CoSeO3F (P21/c)

The starting structure is that of FeTeO3F (P21/c), with Fe replaced by Co, and Te replaced by Se.

Method
VASP relaxed the atoms and the lattice in PBE+U, with PBE PAW potentials (O, F, Co, Se), a 520 eV cutoff, Gaussian smearing of 0.05 eV, U = 3.32 eV on Co d and 5×5×2 k-points along the computed cell's own vectors. r2SCAN was run once at that geometry, with no U, from the same starting spins. The spins are collinear and spin–orbit coupling is left out, so no moment has an orbital part. An atom's moment is the part within a sphere round it, so the atoms' moments needn't add up to the cell's. In a test, such moments on V to Ni lay typically 0.2 to 0.4 μB from measured ordered moments. In a test, a search of spin orders like the one below ended with antiparallel spins for three in four known antiferromagnets, and with parallel ones for seven in eight ferromagnets.

Computing times, on virtual CPUs of a shared Intel Xeon server
Method | k-points | Work | Runs | Total CPU time
PBE+U (VASP) | 5×5×2 | 1 cell of 24 atoms, relaxed | 15 | 13 h
r2SCAN (VASP) | 5×5×2 | 1 cell of 24 atoms, fixed geometry | 1 | 2.1 h
A total includes any relaxation, mostly from another method's geometry, and further runs for band edges, spin states, other properties or references, whose cells and meshes can differ.

The PBE+U formation energy is against the pure elements, each relaxed by the same method but with no U on Co. It includes the fitted corrections of Wang et al. (2021) that the Materials Project uses: −0.687 eV for each O, −0.462 eV for each F and −1.638 eV for each Co. In a test on known compounds, such values lay typically 0.05 eV per atom from measured enthalpies, and over 0.18 in one case of ten. It doesn't show whether the crystal is stable against other compounds.

Structure
The crystal is monoclinic (P21/c). Its 24-atom cell in extended XYZ format, in Å:
24
Lattice="4.9319 0 -0.0602 0 5.2836 0 -3.5006 0 12.0025" pbc="T T T"
O 1.775 4.566 1.809
O 2.33 2.354 6.841
O 1.774 2.299 9.464
O -0.344 0.717 10.133
O -0.899 2.93 5.101
O 1.407 1.924 4.132
O -2.093 4.941 8.479
O 0.025 3.359 7.81
O 4.08 0.288 0.84
O -2.649 4.995 11.103
O -0.342 2.985 2.478
O 3.524 0.343 3.463
F 2.062 4.863 5.8
F -0.631 0.42 6.142
F 0.312 3.062 11.801
F 1.119 2.221 0.141
Co 2.841 1.318 5.125
Co -1.409 3.966 6.817
Co 0.341 3.959 0.816
Co 1.091 1.324 11.127
Se 1.047 1.908 7.979
Se 2.797 0.734 1.978
Se -1.366 4.55 9.964
Se 0.384 3.375 3.963

Spin moments in μB, in the same order of atoms:
PBE+U: −0.20 −0.02 0.04 0.20 0.02 0.20 −0.04 −0.20 −0.02 0.02 −0.04 0.04 −0.03 0.03 −0.03 0.03 3.11 −3.11 −3.11 3.11 −0.02 −0.02 0.02 0.02
r2SCAN: −0.24 −0.02 0.05 0.24 0.02 0.24 −0.05 −0.24 −0.02 0.02 −0.05 0.05 −0.03 0.03 −0.03 0.03 3.06 −3.06 −3.06 3.06 −0.02 −0.02 0.02 0.02

Results
Net spin moment of the 24-atom cell: PBE+U gives 0.00 μB, r2SCAN gives 0.00 μB
Formation energy: PBE+U gives −1.456 eV/atom
Volume: PBE+U gives 12.99 Å³ per atom

In PBE+U the state given has antiparallel spins that cancel, and a gap at the computed k-points. Its spins started with sizes of 4 μB on Co. The crystal was first relaxed from a start with parallel spins, and two other patterns of signs were then tried at that geometry. The lower lay 34 meV per atom of Co below the first state, so it was relaxed in its turn and is the one given. The first had parallel spins, with a net moment of 16.00 μB for this cell. An order that wasn't tried may lie lower. The same was done from low starting moments on Co, which ended 44 meV per atom higher, with no moment on Co. The relaxation kept the symmetry of the atoms and their starting spins. Any distortions of under 0.02 Å were then averaged out.